Relaxed structures: CsRbPb2Cl6

In CsRbPb2Cl6, every Cl atom was replaced by F, Br or I. Each began in the structure of CsRbPb2Cl6, and the atoms and the lattice relaxed within its symmetry.

CsRbPb2Br6 (P4/mmm), held on the lattice of CsRbPb2Cl6, relaxed in PBEsol (GPAW):
{"group": "P4/mmm", "cell": {"a": 5.599, "c": 11.208}, "sites": [["Br", "1c", 0.5, 0.5, 0], ["Br", "1d", 0.5, 0.5, 0.5], ["Br", "4i", 0, 0.5, 0.2447], ["Cs", "1b", 0, 0, 0.5], ["Pb", "2h", 0.5, 0.5, 0.2495], ["Rb", "1a", 0, 0, 0]]}
